Computed properties of CoAuB2 (Amm2)

The starting structure is that of NiB (Cmcm), with Ni replaced by equal parts of Co and Au in one ordered arrangement.

How was it computed?
The geometry is from PBEsol (VASP, 520 eV cutoff) under symmetry constraints. Values from the machine-learned potential MACE-MPA-0 follow a separate relaxation.

Computing times, on virtual CPUs of a shared server
Method | k-points | One run
PBEsol (VASP) | 13×14×14 | 3.2 min on 1 CPU
MACE-MPA-0 | n/a | under 1 s on 1 CPU
One run is the wall time to compute the 4-atom cell from scratch, at fixed geometry with those k-points, plus any analysis of its bands, orbitals and charges, which differs between methods.

A machine-learned potential finds that this structure, once disturbed, distorts and gains at least 177 meV per atom. Relaxed with PBEsol (GPAW) in place of PBEsol (VASP), this cell has proportions that differ by 2%, so its geometry is uncertain. The density of states is a broadened average over interpolated bands, and can be 20% or more from the value at the Fermi level itself. The properties listed below are for a state with no moment on Co. The Fermi velocity is from interpolated bands, which at times puts it 10 to 20% too low.

What does the calculation predict?
Property | Method and value
Formation energy (eV/atom) | PBEsol gives 0.270, MACE-MPA-0 gives 0.272
Volume per atom (Å³) | PBEsol gives 9.85, MACE-MPA-0 gives 10.09
Density of states at E_F (states/eV per atom) | PBEsol gives 0.46
Mean Fermi velocity (10⁵ m/s) | PBEsol gives 2.9

It has no band gap in PBEsol, and the states at the Fermi level are mainly Co d.

What is known of its stability?
At 0 K, MACE-MPA-0 finds it unstable, with imaginary vibration at the zone centre (down to 33i cm⁻¹). In PBEsol it is unstable against its elements.

Where are the atoms?
data_CoAuB2
_symmetry_space_group_name_H-M 'Amm2'
_symmetry_Int_Tables_number 38
_cell_length_a 3.011
_cell_length_b 3.122
_cell_length_c 8.379
_cell_angle_alpha 90
_cell_angle_beta 90
_cell_angle_gamma 90
loop_
_atom_site_label
_atom_site_fract_x
_atom_site_fract_y
_atom_site_fract_z
B1 0.5 0 0.5727
B2 0 0 0.4706
Co1 0 0 0.123
Au1 0.5 0 0.8337